Relaxed structures: NiAl2O4

In NiAl2O4, one Ni atom in 4 was replaced by B, C or Na. All runs used one cell of 28 atoms, in which the atoms and the lattice relaxed.

B substituting for Ni in NiAl2O4 (I41/amd), 1 in 4, spin-polarized, relaxed in PBEsol:
{"group": "P-4m2", "cell": {"a": 5.596, "c": 8.061}, "sites": [["Al", "4j", 0, 0.2461, 0.1291], ["Al", "4k", 0.2529, 0.5, 0.3828], ["B", "1d", 0, 0, 0.5], ["Ni", "1b", 0.5, 0.5, 0], ["Ni", "2g", 0, 0.5, 0.7571], ["O", "4j", 0, 0.2248, 0.893], ["O", "4j", 0, 0.2306, 0.3871], ["O", "4k", 0.2161, 0.5, 0.157], ["O", "4k", 0.2744, 0.5, 0.6098]]}

C substituting for Ni in NiAl2O4 (I41/amd), 1 in 4, spin-polarized, relaxed in PBEsol:
28
Lattice="4.1295 0 4.1295 3.9864 0.1802 -3.9864 0.1804 8.1149 -0.1804" pbc="T T T"
Al 4.981 1.171 -2.939
O 5.153 3.074 -2.818
Al 3.168 5.18 -1.262
O 3.083 7.076 -1.305
O 5.143 1.264 -1.014
O 6.947 3.074 -1.025
Al 7.068 1.171 -0.852
Al 5.042 3.148 -0.913
O 3.106 3.311 -0.764
O 4.877 4.995 -0.749
Ni 4.3 8.072 -0.171
O 1.087 7.261 0.672
Al 7.332 7.256 0.926
O 4.893 3.311 1.023
Al 5.39 5.18 0.961
O 7.241 5.25 1.017
O 5.434 7.076 1.046
O 7.188 1.089 1.07
Al 3.062 2.89 1.067
O 2.973 1.064 1.155
O 2.945 5.429 1.183
C 2.249 6.118 1.88
Ni 6.024 2.249 2.234
O 5.424 5.283 2.834
Al 5.324 7.199 2.934
O 3.457 7.261 3.041
O 5.009 0.992 3.249
Ni 4.433 3.883 3.825

Na substituting for Ni in NiAl2O4 (I41/amd), 1 in 4, spin-polarized, relaxed in PBEsol:
{"group": "P-4m2", "cell": {"a": 5.735, "c": 8.128}, "sites": [["Al", "4j", 0, 0.2507, 0.1246], ["Al", "4k", 0.2444, 0.5, 0.3721], ["Na", "1d", 0, 0, 0.5], ["Ni", "1b", 0.5, 0.5, 0], ["Ni", "2g", 0, 0.5, 0.7505], ["O", "4j", 0, 0.224, 0.8893], ["O", "4j", 0, 0.2878, 0.3483], ["O", "4k", 0.2271, 0.5, 0.129], ["O", "4k", 0.2768, 0.5, 0.6122]]}
